Relaxed structures: SnSi11

A uniaxial stress strained SnSi11 along [001]. Positive strain is tensile. Indices refer to the conventional cell of the ordered crystal (Cm). On the cubic axes of the simpler crystal in which Si and Sn aren't told apart, [001] is of the type <110>. The atoms and the rest of the lattice relaxed, so that the only stress is the imposed one.

SnSi11 (Cm), -0.75% uniaxial strain along [001], relaxed in PBE (VASP):
{"group": "Cm", "cell": {"a": 17.178, "b": 3.934, "c": 7.817, "beta": 103.17}, "sites": [["Si", "2a", 0.0828, 0.5, 0.5413], ["Si", "2a", 0.1651, 0, 0.5832], ["Si", "2a", 0.1793, 0, 0.0883], ["Si", "2a", 0.251, 0, 0.3818], ["Si", "2a", 0.2542, 0, 0.8703], ["Si", "2a", 0.3306, 0.5, 0.42], ["Si", "2a", 0.3359, 0.5, 0.9137], ["Si", "2a", 0.4126, 0.5, 0.2125], ["Si", "2a", 0.4161, 0.5, 0.7023], ["Si", "2a", 0.4934, 0, 0.2624], ["Si", "2a", 0.4952, 0, 0.7321], ["Sn", "2a", 0.0837, 0.5, 0.0421]]}

SnSi11 (Cm), -1.5% uniaxial strain along [001], relaxed in PBE (VASP):
{"group": "Cm", "cell": {"a": 17.214, "b": 3.936, "c": 7.757, "beta": 103.04}, "sites": [["Si", "2a", 0.0829, 0.5, 0.5413], ["Si", "2a", 0.1649, 0, 0.5831], ["Si", "2a", 0.1792, 0, 0.0882], ["Si", "2a", 0.2511, 0, 0.3822], ["Si", "2a", 0.2544, 0, 0.87], ["Si", "2a", 0.3304, 0.5, 0.4201], ["Si", "2a", 0.3357, 0.5, 0.9135], ["Si", "2a", 0.4127, 0.5, 0.2125], ["Si", "2a", 0.4163, 0.5, 0.7024], ["Si", "2a", 0.4932, 0, 0.2622], ["Si", "2a", 0.4951, 0, 0.7321], ["Sn", "2a", 0.084, 0.5, 0.0424]]}

SnSi11 (Cm), -2.25% uniaxial strain along [001], relaxed in PBE (VASP):
{"group": "Cm", "cell": {"a": 17.251, "b": 3.937, "c": 7.698, "beta": 102.91}, "sites": [["Si", "2a", 0.0829, 0.5, 0.5412], ["Si", "2a", 0.1646, 0, 0.583], ["Si", "2a", 0.1791, 0, 0.0881], ["Si", "2a", 0.2513, 0, 0.3826], ["Si", "2a", 0.2545, 0, 0.8697], ["Si", "2a", 0.3303, 0.5, 0.4202], ["Si", "2a", 0.3355, 0.5, 0.9132], ["Si", "2a", 0.4128, 0.5, 0.2125], ["Si", "2a", 0.4166, 0.5, 0.7026], ["Si", "2a", 0.493, 0, 0.2621], ["Si", "2a", 0.495, 0, 0.7321], ["Sn", "2a", 0.0843, 0.5, 0.0427]]}

SnSi11 (Cm), -2.25% uniaxial strain along [001], other dimensions held, relaxed in PBE (VASP):
{"group": "Cm", "cell": {"a": 17.122, "b": 3.932, "c": 7.698, "beta": 103.02}, "sites": [["Si", "2a", 0.083, 0.5, 0.5413], ["Si", "2a", 0.1647, 0, 0.583], ["Si", "2a", 0.1792, 0, 0.0881], ["Si", "2a", 0.2513, 0, 0.3826], ["Si", "2a", 0.2546, 0, 0.8697], ["Si", "2a", 0.3302, 0.5, 0.4202], ["Si", "2a", 0.3356, 0.5, 0.9132], ["Si", "2a", 0.4127, 0.5, 0.2125], ["Si", "2a", 0.4166, 0.5, 0.7026], ["Si", "2a", 0.4929, 0, 0.2622], ["Si", "2a", 0.495, 0, 0.732], ["Sn", "2a", 0.0842, 0.5, 0.0427]]}
